Relaxed structures: WZrSi2

The outermost plane of Zr on both faces of a (010) film of WZrSi2 was replaced by V, Hf or Ta. The film has 16 atoms in its cell. They relaxed, at the in-plane lattice that an earlier step gave it.

A (010) film of WZrSi2, about 10 Å thick (on the ordered crystal's own axes), relaxed in PBE:
16
Lattice="6.3811 0 0 0 3.9871 0 0 0 21.8579" pbc="T T F"
Si 2.955 0 6.472
Zr 0.984 1.994 6.543
Si 3.465 1.994 7.707
W 5.252 0 7.942
W 2.063 0 9.049
Si 0.356 1.994 9.012
Zr 4.308 1.994 10.264
Si 6.142 0 10.36
Si 2.951 0 11.498
Zr 1.117 1.994 11.594
W 5.253 0 12.809
Si 3.546 1.994 12.846
W 2.061 0 13.916
Si 0.275 1.994 14.151
Zr 4.175 1.994 15.315
Si 6.145 0 15.386

A (010) film of WZrSi2, about 10 Å thick (on the ordered crystal's own axes), with V for the outermost Zr, spin-polarized, relaxed in PBE:
16
Lattice="6.3811 0 0 0 3.9871 0 0 0 21.9154" pbc="T T F"
Si 2.862 0 6.541
V 1.215 1.994 6.804
Si 3.493 1.994 7.728
W 5.195 0 7.997
Si 0.324 1.994 8.983
W 2.033 0 9.084
Zr 4.284 1.994 10.304
Si 6.117 0 10.372
Si 2.927 0 11.544
Zr 1.093 1.994 11.612
W 5.224 0 12.831
Si 3.515 1.994 12.932
W 2.005 0 13.919
Si 0.303 1.994 14.188
V 4.405 1.994 15.111
Si 6.053 0 15.374

A (010) film of WZrSi2, about 10 Å thick (on the ordered crystal's own axes), with Hf for the outermost Zr, relaxed in PBE:
16
Lattice="6.3811 0 0 0 3.9871 0 0 0 21.9154" pbc="T T F"
Si 2.933 0 6.492
Hf 0.965 1.994 6.596
Si 3.469 1.994 7.727
W 5.274 0 7.95
W 2.068 0 9.086
Si 0.358 1.994 9.054
Zr 4.31 1.994 10.287
Si 6.147 0 10.384
Si 2.957 0 11.532
Zr 1.119 1.994 11.628
W 5.259 0 12.829
Si 3.549 1.994 12.861
W 2.083 0 13.966
Si 0.278 1.994 14.189
Hf 4.156 1.994 15.319
Si 6.124 0 15.424

A (010) film of WZrSi2, about 10 Å thick (on the ordered crystal's own axes), with Ta for the outermost Zr, relaxed in PBE:
16
Lattice="6.3811 0 0 0 3.9871 0 0 0 21.9154" pbc="T T F"
Si 2.85 0 6.525
Ta 1.055 1.994 6.754
Si 3.5 1.994 7.709
W 5.264 0 7.924
W 2.068 0 9.1
Si 0.36 1.994 9.065
Zr 4.297 1.994 10.284
Si 6.131 0 10.367
Si 2.94 0 11.549
Zr 1.106 1.994 11.632
W 5.259 0 12.816
Si 3.551 1.994 12.851
W 2.074 0 13.991
Si 0.31 1.994 14.207
Ta 4.245 1.994 15.162
Si 6.04 0 15.391
